Relaxed structures: CaIrSn

Films of CaIrSn with (10-10) faces were cut to different thicknesses. Each has the bulk's composition, and bare surfaces. Indices refer to the conventional cell of the ordered crystal (P-62m). The in-plane lattice was held at the bulk's, and all atoms relaxed.

CaIrSn (P-62m), relaxed in PBEsol:
{"group": "P-62m", "cell": {"a": 7.147, "c": 4.264}, "sites": [["Ca", "3f", 0, 0.4124, 0], ["Ir", "1a", 0, 0, 0], ["Ir", "2d", "1/3", "2/3", 0.5], ["Sn", "3g", 0, 0.7472, 0.5]]}

CaIrSn (P-62m), relaxed in r2SCAN+SOC:
{"group": "P-62m", "cell": {"a": 7.196, "c": 4.295}, "sites": [["Ca", "3f", 0, 0.4118, 0], ["Ir", "1a", 0, 0, 0], ["Ir", "2d", "1/3", "2/3", 0.5], ["Sn", "3g", 0, 0.747, 0.5]]}

The (10-10) surface of CaIrSn (P-62m), 6.2 Å film, relaxed in r2SCAN:
9
Lattice="4.3107 0 0 0 7.1804 0 0 0 18.105" pbc="T T F"
Ca 0 1.849 6.534
Ir 2.155 0.071 7.183
Sn 2.155 4.597 7.48
Sn 2.155 1.874 9.052
Ir 0 3.612 9.052
Ca 0 6.612 9.052
Sn 2.155 4.597 10.625
Ir 2.155 0.071 10.922
Ca 0 1.849 11.571

The (10-10) surface of CaIrSn (P-62m), 6.2 Å film, relaxed in PBEsol:
9
Lattice="4.2642 0 0 0 7.1469 0 0 0 18.105" pbc="T T F"
Ca 0 1.825 6.539
Ir 2.132 0.071 7.194
Sn 2.132 4.584 7.47
Sn 2.132 1.869 9.052
Ir 0 3.599 9.052
Ca 0 6.585 9.052
Sn 2.132 4.584 10.635
Ir 2.132 0.071 10.911
Ca 0 1.825 11.565

The (10-10) surface of CaIrSn (P-62m), 6.2 Å film, relaxed in r2SCAN+SOC:
9
Lattice="4.2944 0 0 0 7.1958 0 0 0 18.105" pbc="T T F"
Ca 0 1.859 6.532
Ir 2.147 0.064 7.184
Sn 2.147 4.607 7.479
Sn 2.147 1.876 9.052
Ir 0 3.625 9.052
Ca 0 6.623 9.052
Sn 2.147 4.607 10.626
Ir 2.147 0.064 10.921
Ca 0 1.859 11.573

The (10-10) surface of CaIrSn (P-62m), 12.4 Å film, relaxed in r2SCAN:
18
Lattice="4.3107 0 0 0 7.1804 0 0 0 24.2944" pbc="T T F"
Ca 0 1.777 6.541
Ir 2.155 0.017 7.234
Sn 2.155 4.543 7.428
Ir 0 3.604 8.977
Sn 2.155 1.837 9.084
Ca 0 6.58 9.057
Sn 2.155 4.568 10.572
Ir 2.155 0.032 11.148
Ca 0 2.173 11.584
Ca 0 5.763 12.711
Ir 2.155 3.622 13.146
Sn 2.155 0.978 13.722
Ca 0 2.99 15.237
Sn 2.155 5.427 15.211
Ir 0 0.014 15.318
Sn 2.155 0.953 16.866
Ir 2.155 3.608 17.06
Ca 0 5.368 17.754

The (10-10) surface of CaIrSn (P-62m), 12.4 Å film, relaxed in PBEsol:
18
Lattice="4.2642 0 0 0 7.1469 0 0 0 24.2944" pbc="T T F"
Ca 0 1.76 6.568
Ir 2.132 0.016 7.26
Sn 2.132 4.526 7.434
Ir 0 3.589 8.987
Sn 2.132 1.828 9.105
Ca 0 6.551 9.078
Sn 2.132 4.547 10.583
Ir 2.132 0.034 11.153
Ca 0 2.163 11.588
Ca 0 5.737 12.706
Ir 2.132 3.607 13.142
Sn 2.132 0.974 13.711
Ca 0 2.978 15.216
Sn 2.132 5.402 15.19
Ir 0 0.016 15.308
Sn 2.132 0.953 16.861
Ir 2.132 3.589 17.035
Ca 0 5.333 17.726

The (10-10) surface of CaIrSn (P-62m), 12.4 Å film, relaxed in r2SCAN+SOC:
18
Lattice="4.2944 0 0 0 7.1958 0 0 0 24.2944" pbc="T T F"
Ca 0 1.79 6.533
Ir 2.147 0.014 7.229
Sn 2.147 4.557 7.423
Ir 0 3.614 8.974
Sn 2.147 1.84 9.077
Ca 0 6.591 9.056
Sn 2.147 4.574 10.573
Ir 2.147 0.029 11.145
Ca 0 2.175 11.582
Ca 0 5.773 12.713
Ir 2.147 3.627 13.149
Sn 2.147 0.976 13.721
Ca 0 2.994 15.238
Sn 2.147 5.438 15.218
Ir 0 0.016 15.321
Sn 2.147 0.96 16.871
Ir 2.147 3.612 17.065
Ca 0 5.388 17.762

The (10-10) surface of CaIrSn (P-62m), 18.6 Å film, relaxed in r2SCAN:
27
Lattice="4.3107 0 0 0 7.1804 0 0 0 30.4838" pbc="T T F"
Ca 0 1.722 6.52
Ir 2.155 7.16 7.24
Sn 2.155 4.509 7.409
Ir 0 3.576 8.938
Ca 0 6.548 9.049
Sn 2.155 1.815 9.072
Sn 2.155 4.53 10.54
Ir 2.155 7.172 11.104
Ca 0 2.16 11.574
Ca 0 5.75 12.691
Ir 2.155 3.663 13.123
Sn 2.155 0.988 13.667
Ir 0 0.064 15.242
Ca 0 3.034 15.242
Sn 2.155 5.422 15.242
Sn 2.155 0.988 16.817
Ir 2.155 3.663 17.361
Ca 0 5.75 17.793
Ca 0 2.16 18.909
Ir 2.155 7.172 19.38
Sn 2.155 4.53 19.943
Sn 2.155 1.815 21.412
Ca 0 6.548 21.435
Ir 0 3.576 21.546
Sn 2.155 4.509 23.075
Ir 2.155 7.16 23.244
Ca 0 1.722 23.964

The (10-10) surface of CaIrSn (P-62m), 18.6 Å film, relaxed in PBEsol:
27
Lattice="4.2642 0 0 0 7.1469 0 0 0 30.4838" pbc="T T F"
Ca 0 1.698 6.559
Ir 2.132 7.123 7.276
Sn 2.132 4.491 7.429
Ir 0 3.556 8.953
Sn 2.132 1.799 9.109
Ca 0 6.516 9.085
Sn 2.132 4.507 10.566
Ir 2.132 7.135 11.126
Ca 0 2.15 11.595
Ca 0 5.727 12.702
Ir 2.132 3.657 13.136
Sn 2.132 0.992 13.668
Ir 0 0.072 15.242
Ca 0 3.029 15.242
Sn 2.132 5.401 15.242
Sn 2.132 0.992 16.816
Ir 2.132 3.657 17.348
Ca 0 5.727 17.782
Ca 0 2.15 18.889
Ir 2.132 7.135 19.358
Sn 2.132 4.507 19.918
Sn 2.132 1.799 21.375
Ca 0 6.516 21.398
Ir 0 3.556 21.531
Sn 2.132 4.491 23.055
Ir 2.132 7.123 23.208
Ca 0 1.698 23.925

The (10-10) surface of CaIrSn (P-62m), 18.6 Å film, relaxed in r2SCAN+SOC:
27
Lattice="4.2944 0 0 0 7.1958 0 0 0 30.4838" pbc="T T F"
Ca 0 1.739 6.503
Ir 2.147 7.173 7.221
Sn 2.147 4.523 7.395
Ir 0 3.582 8.926
Ca 0 6.558 9.038
Sn 2.147 1.812 9.058
Sn 2.147 4.536 10.536
Ir 2.147 7.184 11.099
Ca 0 2.163 11.565
Ca 0 5.764 12.687
Ir 2.147 3.674 13.121
Sn 2.147 0.992 13.661
Ir 0 0.067 15.242
Ca 0 3.04 15.242
Sn 2.147 5.431 15.242
Sn 2.147 0.992 16.823
Ir 2.147 3.674 17.363
Ca 0 5.764 17.796
Ca 0 2.163 18.919
Ir 2.147 7.184 19.385
Sn 2.147 4.536 19.948
Sn 2.147 1.812 21.426
Ca 0 6.558 21.446
Ir 0 3.582 21.557
Sn 2.147 4.523 23.088
Ir 2.147 7.173 23.263
Ca 0 1.739 23.98
